Relaxed structures: BaPbV2Se6

Hydrostatic pressure was applied to BaPbV2Se6. The atoms and the lattice relaxed at each pressure.

BaPbV2Se6 (P-6m2), spin-polarized, unstable to distortion according to a learned potential, relaxed in PBE (VASP):
{"group": "P-6m2", "cell": {"a": 6.952, "c": 5.907}, "sites": [["Ba", "1c", "1/3", "2/3", 0], ["Pb", "1b", 0, 0, 0.5], ["Se", "3j", 0.3266, 0.1633, 0], ["Se", "3k", 0.0008, 0.5004, 0.5], ["V", "2i", "2/3", "1/3", 0.2477]]}

BaPbV2Se6 (P-6m2), at 2 GPa, spin-polarized, relaxed in PBE (VASP):
{"group": "P-6m2", "cell": {"a": 6.862, "c": 5.808}, "sites": [["Ba", "1c", "1/3", "2/3", 0], ["Pb", "1b", 0, 0, 0.5], ["Se", "3j", 0.3218, 0.1609, 0], ["Se", "3k", 0.005, 0.5025, 0.5], ["V", "2i", "2/3", "1/3", 0.2474]]}

BaPbV2Se6 (P-6m2), at 4 GPa, spin-polarized, relaxed in PBE (VASP):
{"group": "P-6m2", "cell": {"a": 6.814, "c": 5.672}, "sites": [["Ba", "1c", "1/3", "2/3", 0], ["Pb", "1b", 0, 0, 0.5], ["Se", "3j", 0.3171, 0.1586, 0], ["Se", "3k", 0.0087, 0.5043, 0.5], ["V", "2i", "2/3", "1/3", 0.2471]]}

BaPbV2Se6 (P-6m2), at 6 GPa, spin-polarized, relaxed in PBE (VASP):
{"group": "P-6m2", "cell": {"a": 6.78, "c": 5.54}, "sites": [["Ba", "1c", "1/3", "2/3", 0], ["Pb", "1b", 0, 0, 0.5], ["Se", "3j", 0.3129, 0.1565, 0], ["Se", "3k", 0.0117, 0.5059, 0.5], ["V", "2i", "2/3", "1/3", 0.2462]]}
